Relaxed structures: Y6Sb5Se

Films of Y6Sb5Se with (010) faces were cut to different thicknesses. Each has the bulk's composition, and bare surfaces. Indices refer to the conventional cell of the ordered crystal (C2/m). On the cubic axes of the simpler crystal in which Se and Sb aren't told apart, (010) is of the type {110}. The in-plane lattice was held at the bulk's, and all atoms relaxed.

The (010) surface of Y6Sb5Se (C2/m), 6.4 Å film, relaxed in r2SCAN:
12
Lattice="7.5198 0.0017 0 -2.5146 7.0969 0 0 0 17.3444" pbc="T T F"
Sb 0 0 6.36
Sb 2.503 3.549 6.36
Y 4.968 1.715 6.723
Y 0.037 5.384 6.723
Se 3.76 0.001 8.672
Y 1.267 1.764 8.672
Sb -1.257 3.548 8.672
Y 3.738 5.335 8.672
Y 4.968 1.715 10.621
Y 0.037 5.384 10.621
Sb 0 0 10.984
Sb 2.503 3.549 10.984

The (010) surface of Y6Sb5Se (C2/m), 6.4 Å film, relaxed in PBEsol:
12
Lattice="7.4069 -0.0001 0 -2.4785 6.9969 0 0 0 17.3444" pbc="T T F"
Sb 0 0 6.364
Sb 2.464 3.498 6.364
Y 4.886 1.679 6.746
Y 0.043 5.318 6.746
Se 3.703 0 8.672
Y 1.256 1.732 8.672
Sb -1.239 3.498 8.672
Y 3.673 5.265 8.672
Y 4.886 1.679 10.598
Y 0.043 5.318 10.598
Sb 0 0 10.981
Sb 2.464 3.498 10.981

The (010) surface of Y6Sb5Se (C2/m), 12.8 Å film, relaxed in r2SCAN:
24
Lattice="7.5198 0.0017 0 -2.5146 7.0969 0 0 0 23.7586" pbc="T T F"
Sb 0 0 6.272
Sb 2.503 3.549 6.281
Y 4.979 1.733 6.764
Y 0.026 5.365 6.764
Y 1.265 1.756 8.502
Y 3.741 5.342 8.502
Se 3.76 0.001 8.662
Sb -1.257 3.548 8.683
Sb 0 0 10.743
Sb 2.503 3.549 10.733
Y 5.004 1.761 10.874
Y 0.001 5.337 10.874
Y 1.258 1.789 12.884
Y 3.747 5.31 12.884
Sb 3.76 0.001 13.026
Sb -1.257 3.548 13.015
Sb 0 0 15.076
Se 2.503 3.549 15.097
Y 4.998 1.794 15.257
Y 0.007 5.305 15.257
Y 1.283 1.817 16.994
Y 3.722 5.282 16.994
Sb 3.76 0.001 17.477
Sb -1.257 3.548 17.486

The (010) surface of Y6Sb5Se (C2/m), 12.8 Å film, relaxed in PBEsol:
24
Lattice="7.4069 -0.0001 0 -2.4785 6.9969 0 0 0 23.7586" pbc="T T F"
Sb 0 0 6.323
Sb 2.464 3.498 6.337
Y 4.894 1.694 6.838
Y 0.035 5.302 6.838
Y 1.25 1.721 8.568
Y 3.678 5.276 8.568
Se 3.703 0 8.74
Sb -1.239 3.498 8.734
Sb 2.464 3.498 10.738
Sb 0 0 10.767
Y 4.921 1.722 10.875
Y 0.007 5.275 10.875
Y 1.247 1.776 12.884
Y 3.682 5.22 12.884
Sb 3.703 0 13.02
Sb -1.239 3.498 12.991
Sb 0 0 15.024
Se 2.464 3.498 15.019
Y 4.917 1.777 15.19
Y 0.011 5.22 15.19
Y 1.274 1.804 16.921
Y 3.655 5.193 16.921
Sb 3.703 0 17.422
Sb -1.239 3.498 17.436

The (010) surface of Y6Sb5Se (C2/m), 19.2 Å film, relaxed in r2SCAN:
36
Lattice="7.5198 0.0017 0 -2.5146 7.0969 0 0 0 30.1727" pbc="T T F"
Sb 0 0 6.232
Sb 2.503 3.549 6.242
Y 4.977 1.73 6.703
Y 0.028 5.368 6.703
Y 1.264 1.756 8.471
Y 3.742 5.343 8.471
Se 3.76 0.001 8.61
Sb -1.257 3.548 8.621
Sb 0 0 10.724
Sb 2.503 3.549 10.715
Y 5.001 1.757 10.796
Y 0.004 5.342 10.796
Sb 3.76 0.001 12.937
Y 1.26 1.791 12.922
Sb -1.257 3.548 12.915
Y 3.745 5.308 12.922
Sb 0 0 15.086
Y 5 1.802 15.086
Se 2.503 3.549 15.086
Y 0.005 5.297 15.086
Sb 3.76 0.001 17.236
Y 1.26 1.791 17.251
Sb -1.257 3.548 17.258
Y 3.745 5.308 17.251
Sb 0 0 19.448
Y 5.001 1.757 19.377
Y 0.004 5.342 19.377
Sb 2.503 3.549 19.458
Se 3.76 0.001 21.562
Sb -1.257 3.548 21.551
Y 1.264 1.756 21.701
Y 3.742 5.343 21.701
Y 4.977 1.73 23.47
Y 0.028 5.368 23.47
Sb 0 0 23.94
Sb 2.503 3.549 23.931

The (010) surface of Y6Sb5Se (C2/m), 19.2 Å film, relaxed in PBEsol:
36
Lattice="7.4069 -0.0001 0 -2.4785 6.9969 0 0 0 30.1727" pbc="T T F"
Sb 0 0 6.326
Sb 2.464 3.498 6.34
Y 4.893 1.692 6.819
Y 0.036 5.305 6.819
Y 1.25 1.722 8.581
Y 3.678 5.275 8.581
Se 3.703 0 8.727
Sb -1.239 3.498 8.717
Sb 0 0 10.794
Y 4.918 1.717 10.843
Sb 2.464 3.498 10.772
Y 0.011 5.279 10.843
Sb -1.239 3.498 12.931
Sb 3.703 0 12.975
Y 1.247 1.775 12.965
Y 3.681 5.222 12.965
Sb 0 0 15.086
Y 4.92 1.79 15.086
Se 2.464 3.498 15.086
Y 0.008 5.207 15.086
Sb 3.703 0 17.198
Y 1.247 1.775 17.207
Sb -1.239 3.498 17.242
Y 3.681 5.222 17.207
Y 4.918 1.717 19.33
Y 0.011 5.279 19.33
Sb 0 0 19.379
Sb 2.464 3.498 19.401
Se 3.703 0 21.446
Sb -1.239 3.498 21.456
Y 1.25 1.722 21.591
Y 3.678 5.275 21.591
Y 4.893 1.692 23.353
Y 0.036 5.305 23.353
Sb 0 0 23.846
Sb 2.464 3.498 23.833
